Relaxed structures: MgAg2Al2

In MgAg2Al2, a fraction x of the Ag atoms was replaced by Pd. Every composition used one cell of 10 atoms with 4 of these sites, and the atoms and the lattice relaxed.

MgAg2Al2 (P-1), relaxed in r2SCAN (VASP):
{"group": "P-1", "cell": {"a": 3.006, "b": 4.481, "c": 6.952, "alpha": 108.77, "beta": 100.84, "gamma": 90.13}, "sites": [["Ag", "2i", 0.3787, 0.394, 0.7881], ["Al", "2i", 0.2794, 0.7827, 0.5656], ["Mg", "1a", 0, 0, 0]]}

MgAg2Al2 (P-1), relaxed in PBEsol (VASP):
{"group": "P-1", "cell": {"a": 3.002, "b": 4.471, "c": 6.911, "alpha": 108.82, "beta": 100.8, "gamma": 90.13}, "sites": [["Ag", "2i", 0.3775, 0.394, 0.788], ["Al", "2i", 0.2795, 0.7828, 0.5658], ["Mg", "1a", 0, 0, 0]]}

Mg2Ag3PdAl4 (P1), relaxed in PBEsol (VASP):
10
Lattice="-0.6176 4.3248 2.9682 0.629 4.3348 -2.9806 -5.9779 -2.1689 -2.7046" pbc="T T T"
Al -2.86 2.171 -3.652
Mg 0.599 4.328 -2.984
Al -2.406 4.359 -2.026
Pd -1.113 6.493 -1.756
Ag -0.993 2.165 -1.72
Ag -4.988 -0.004 -0.988
Ag -4.925 4.327 -0.982
Al -3.482 2.156 -0.698
Mg -0.034 4.338 -0.011
Al -3.031 4.295 0.963

MgAgPdAl2 (P-1), relaxed in PBEsol (VASP):
{"group": "P-1", "cell": {"a": 5.268, "b": 5.276, "c": 6.834, "alpha": 82.18, "beta": 67.47, "gamma": 69.89}, "sites": [["Ag", "2i", 0.1476, 0.7515, 0.2019], ["Al", "2i", 0.2212, 0.5058, 0.5592], ["Al", "2i", 0.2796, 0.0066, 0.4407], ["Mg", "2i", 0.2509, 0.2507, 0.9996], ["Pd", "2i", 0.3661, 0.7488, 0.77]]}

MgAgPdAl2 (P-1), relaxed in SOGGA (VASP):
{"group": "P-1", "cell": {"a": 5.255, "b": 5.263, "c": 6.826, "alpha": 82.01, "beta": 67.47, "gamma": 69.33}, "sites": [["Ag", "2i", 0.1478, 0.7512, 0.202], ["Al", "2i", 0.2208, 0.5053, 0.5605], ["Al", "2i", 0.2805, 0.006, 0.4395], ["Mg", "2i", 0.2507, 0.2505, 0.9996], ["Pd", "2i", 0.3652, 0.749, 0.7712]]}

Mg2AgPd3Al4 (P1), relaxed in PBEsol (VASP):
10
Lattice="-0.6088 4.2776 2.9835 0.6075 4.2783 -2.985 -5.7979 -2.1376 -2.7099" pbc="T T T"
Al -2.761 2.107 -3.651
Mg 0.576 4.275 -2.99
Al -2.366 4.274 -2.035
Pd -1.028 2.14 -1.752
Pd -1.079 6.416 -1.765
Ag -4.843 0.001 -0.974
Pd -4.718 4.279 -0.946
Al -3.368 2.172 -0.683
Mg -0.026 4.281 -0.005
Al -2.976 4.283 0.97

Mg2AgPd3Al4 (P1), relaxed in SOGGA (VASP):
10
Lattice="-0.5996 4.2858 2.9394 0.5992 4.2849 -2.9385 -5.8118 -2.1427 -2.6891" pbc="T T T"
Al -2.788 2.111 -3.609
Mg 0.571 4.282 -2.943
Al -2.363 4.281 -2.009
Pd -1.03 2.142 -1.728
Pd -1.077 6.426 -1.74
Ag -4.854 0.001 -0.975
Pd -4.732 4.287 -0.948
Al -3.387 2.175 -0.685
Mg -0.025 4.289 -0.003
Al -2.964 4.29 0.95

MgPd2Al2 (P-1), relaxed in r2SCAN (VASP):
{"group": "P-1", "cell": {"a": 3.091, "b": 4.226, "c": 6.682, "alpha": 108.28, "beta": 103.28, "gamma": 90.02}, "sites": [["Al", "2i", 0.276, 0.7761, 0.5525], ["Mg", "1a", 0, 0, 0], ["Pd", "2i", 0.3884, 0.3881, 0.7778]]}

MgPd2Al2 (P-1), relaxed in PBEsol (VASP):
{"group": "P-1", "cell": {"a": 3.07, "b": 4.225, "c": 6.662, "alpha": 108.33, "beta": 103.26, "gamma": 90.02}, "sites": [["Al", "2i", 0.2768, 0.7768, 0.5539], ["Mg", "1a", 0, 0, 0], ["Pd", "2i", 0.389, 0.3885, 0.7787]]}

MgPd2Al2 (P-1), relaxed in SOGGA (VASP):
{"group": "P-1", "cell": {"a": 3.024, "b": 4.232, "c": 6.67, "alpha": 108.36, "beta": 103.07, "gamma": 90.04}, "sites": [["Al", "2i", 0.278, 0.7779, 0.5561], ["Mg", "1a", 0, 0, 0], ["Pd", "2i", 0.3899, 0.3891, 0.7797]]}
